Crystal record: Y2InN3 (C2/m)

This crystal was built from Sc2InN3 (Immm; itself made from ScN by substitution) by replacing Sc by Y, then rearranging the Y and In atoms into a pattern of space group C2/m.

Method
The geometry is from PBE (VASP, 520 eV cutoff) under symmetry constraints. Single-point runs followed with the hybrid PBE0@PBE (GPAW). Values from the machine-learned potential PET-OMat-S follow a separate relaxation.

Computing times, on virtual CPUs of a shared server
Method | k-points | One run
PBE (VASP) | 6×6×5 | not given
PBE0@PBE (GPAW) | 3×3×3 | 6.1 min on 4 CPUs
PET-OMat-S | n/a | under 1 s on 1 CPU
One run is the wall time to compute the 12-atom cell from scratch, at fixed geometry with those k-points, plus any analysis of its bands, orbitals and charges, which differs between methods.

The PBE0@PBE k-mesh misses a band edge, which was reached by a step of 0.15 eV along the PBE bands. In PBE, the valence edge lies off the points of symmetry and was only roughly located, which at times puts the hole mass 10% or more off.

Properties
Band gap (eV): PBE gives 1.60, PBE0@PBE gives 3.32
Formation energy (eV/atom): PBE gives −1.046, PET-OMat-S gives −1.106
Volume per atom (Å³): PBE gives 14.21, PET-OMat-S gives 14.21
Bulk modulus (GPa): PET-OMat-S gives 146
Harmonic-mean hole mass (m_e): PBE gives 0.86

In PBE the gap is nearly direct in this ordered cell; the valence edge is mainly N p; the conduction edge is mainly In s and N s.

Stability
At 0 K, PET-OMat-S finds no imaginary vibration at the zone centre.

Structure
The crystal is monoclinic (C2/m). Its primitive cell in POSCAR format:
Y2InN3
1.0
-1.6778 2.4369 -5.1684
-1.7575 2.4369 5.1419
3.3792 4.8341 0.0261
N Y In
6 4 2
Direct
0.7494 0.7516 0.7545
0.2484 0.2506 0.2455
0.9172 0.5818 0.2455
0.4182 0.0828 0.7545
0.5856 0.919 0.2487
0.081 0.4144 0.7513
0.8333 0.1667 0.5
0.3333 0.6667 0
0.6652 0.3348 0
0.0015 0.9985 0
0.1675 0.8325 0.5
0.4992 0.5008 0.5

Y has 6 N at 2.40 to 2.43 Å; In has 6 N at 2.42 to 2.45 Å.